Relaxed structures: Ga3AlPAs3

In Ga3AlPAs3, a fraction x of the As atoms was replaced by Bi. Every composition used one cell of 8 atoms with 3 of these sites, and the atoms and the lattice relaxed.

Ga3AlPAs3 (Pmm2), relaxed in BEEF-vdW (VASP):
{"group": "Pmm2", "cell": {"a": 4.032, "b": 8.07, "c": 5.703}, "sites": [["Al", "1d", 0.5, 0.5, 0.4848], ["As", "1a", 0, 0, 0.25], ["As", "2h", 0.5, 0.2557, 0.7488], ["Ga", "1c", 0.5, 0, 0.5055], ["Ga", "2g", 0, 0.2575, 0.0047], ["P", "1b", 0, 0.5, 0.2526]]}

Ga3AlPBiAs2 (Pm), relaxed in PBEsol (our DFT code):
{"group": "Pm", "cell": {"a": 5.778, "b": 4.072, "c": 8.161, "beta": 90.07}, "sites": [["Al", "1b", 0.5279, 0.5, 0.4809], ["As", "1a", 0.749, 0, 0.0101], ["As", "1b", 0.2493, 0.5, 0.2558], ["Bi", "1b", 0.2517, 0.5, 0.7467], ["Ga", "1a", 0.0068, 0, 0.2555], ["Ga", "1a", 0.9577, 0, 0.7433], ["Ga", "1b", 0.5064, 0.5, 0.0199], ["P", "1a", 0.7511, 0, 0.4878]]}

Ga3AlPBiAs2 (Pm), relaxed in BEEF-vdW (VASP):
{"group": "Pm", "cell": {"a": 5.896, "b": 4.141, "c": 8.327, "beta": 90.07}, "sites": [["Al", "1b", 0.5292, 0.5, 0.4808], ["As", "1a", 0.7497, 0, 0.0102], ["As", "1b", 0.2515, 0.5, 0.2576], ["Bi", "1b", 0.2526, 0.5, 0.7451], ["Ga", "1a", 0.0064, 0, 0.2569], ["Ga", "1a", 0.9571, 0, 0.742], ["Ga", "1b", 0.5053, 0.5, 0.0198], ["P", "1a", 0.7481, 0, 0.4877]]}

Ga3AlPBi2As (Pmm2), relaxed in PBEsol (our DFT code):
{"group": "Pmm2", "cell": {"a": 4.183, "b": 8.373, "c": 5.983}, "sites": [["Al", "1d", 0.5, 0.5, 0.4577], ["As", "1a", 0, 0, 0.2521], ["Bi", "2h", 0.5, 0.2553, 0.7501], ["Ga", "1c", 0.5, 0, 0.482], ["Ga", "2g", 0, 0.2559, 0.0294], ["P", "1b", 0, 0.5, 0.2492]]}

Ga3AlPBi2As (Pmm2), relaxed in BEEF-vdW (VASP):
{"group": "Pmm2", "cell": {"a": 4.261, "b": 8.562, "c": 6.125}, "sites": [["Al", "1d", 0.5, 0.5, 0.457], ["As", "1a", 0, 0, 0.2511], ["Bi", "2h", 0.5, 0.2567, 0.7486], ["Ga", "1c", 0.5, 0, 0.4828], ["Ga", "2g", 0, 0.2576, 0.0296], ["P", "1b", 0, 0.5, 0.2525]]}

Ga3AlPBi3 (Pmm2), relaxed in r2SCAN (our DFT code):
{"group": "Pmm2", "cell": {"a": 4.31, "b": 8.68, "c": 6.123}, "sites": [["Al", "1d", 0.5, 0.5, 0.45], ["Bi", "1a", 0, 0, 0.2497], ["Bi", "2h", 0.5, 0.265, 0.7488], ["Ga", "1c", 0.5, 0, 0.5185], ["Ga", "2g", 0, 0.2759, 0.0174], ["P", "1b", 0, 0.5, 0.2495]]}

Ga3AlPBi3 (Pmm2), relaxed in PBEsol (our DFT code):
{"group": "Pmm2", "cell": {"a": 4.289, "b": 8.656, "c": 6.113}, "sites": [["Al", "1d", 0.5, 0.5, 0.4481], ["Bi", "1a", 0, 0, 0.249], ["Bi", "2h", 0.5, 0.2658, 0.7483], ["Ga", "1c", 0.5, 0, 0.5203], ["Ga", "2g", 0, 0.2761, 0.0183], ["P", "1b", 0, 0.5, 0.2494]]}

Ga3AlPBi3 (Pmm2), relaxed in BEEF-vdW (VASP):
{"group": "Pmm2", "cell": {"a": 4.375, "b": 8.875, "c": 6.266}, "sites": [["Al", "1d", 0.5, 0.5, 0.4482], ["Bi", "1a", 0, 0, 0.2472], ["Bi", "2h", 0.5, 0.2669, 0.7469], ["Ga", "1c", 0.5, 0, 0.5203], ["Ga", "2g", 0, 0.2789, 0.0191], ["P", "1b", 0, 0.5, 0.2524]]}
